Relaxed structures: BaSi2

The amount of Ta in BaSi2 was varied, by putting it in place of one Ba atom in cells of 24 and 12 atoms. In each cell the atoms and the lattice relaxed.

BaSi2 (P4332), relaxed in BEEF-vdW (VASP):
{"group": "P4_332", "cell": {"a": 6.743}, "sites": [["Ba", "4a", 0.125, 0.125, 0.125], ["Si", "8c", 0.0816, 0.5816, 0.9184]]}

Ta substituting for Ba in BaSi2 (P4332), 12.5% Ta, relaxed in r2SCAN (VASP):
{"group": "R32", "cell": {"a": 9.215, "c": 23.638}, "sites": [["Ba", "3b", 0, 0, 0.5], ["Ba", "18f", 0.0053, 0.2514, 0.2493], ["Si", "6c", 0, 0, 0.1116], ["Si", "6c", 0, 0, 0.3531], ["Si", "18f", 0.021, 0.5805, 0.2994], ["Si", "18f", 0.0514, 0.7743, 0.1323], ["Ta", "3a", 0, 0, 0]]}

Ta substituting for Ba in BaSi2 (P4332), 12.5% Ta, relaxed in PBEsol (GPAW):
{"group": "R32", "cell": {"a": 9.111, "c": 23.614}, "sites": [["Ba", "3b", 0, 0, 0.5], ["Ba", "18f", 0.0047, 0.2498, 0.2493], ["Si", "6c", 0, 0, 0.1111], ["Si", "6c", 0, 0, 0.3532], ["Si", "18f", 0.0194, 0.5777, 0.2993], ["Si", "18f", 0.0539, 0.7752, 0.1327], ["Ta", "3a", 0, 0, 0]]}

Ta substituting for Ba in BaSi2 (P4332), 12.5% Ta, relaxed in BEEF-vdW (VASP):
{"group": "R32", "cell": {"a": 9.217, "c": 23.697}, "sites": [["Ba", "3b", 0, 0, 0.5], ["Ba", "18f", 0.0032, 0.2504, 0.2495], ["Si", "6c", 0, 0, 0.1119], ["Si", "6c", 0, 0, 0.3531], ["Si", "18f", 0.0205, 0.5801, 0.2992], ["Si", "18f", 0.0531, 0.7755, 0.1327], ["Ta", "3a", 0, 0, 0]]}

Ta substituting for Ba in BaSi2 (P4332), 25% Ta, relaxed in r2SCAN (VASP):
{"group": "R32", "cell": {"a": 8.809, "c": 11.98}, "sites": [["Ba", "9e", 0, 0.7615, 0.5], ["Si", "6c", 0, 0, 0.2228], ["Si", "18f", 0.0089, 0.4373, 0.4017], ["Ta", "3a", 0, 0, 0]]}

Ta substituting for Ba in BaSi2 (P4332), 25% Ta, relaxed in PBEsol (GPAW):
{"group": "R32", "cell": {"a": 8.713, "c": 11.973}, "sites": [["Ba", "9e", 0, 0.7626, 0.5], ["Si", "6c", 0, 0, 0.2219], ["Si", "18f", 0.0086, 0.4388, 0.4016], ["Ta", "3a", 0, 0, 0]]}

Ta substituting for Ba in BaSi2 (P4332), 25% Ta, relaxed in BEEF-vdW (VASP):
{"group": "R32", "cell": {"a": 8.801, "c": 12.013}, "sites": [["Ba", "9e", 0, 0.7606, 0.5], ["Si", "6c", 0, 0, 0.2231], ["Si", "18f", 0.0106, 0.4381, 0.4015], ["Ta", "3a", 0, 0, 0]]}
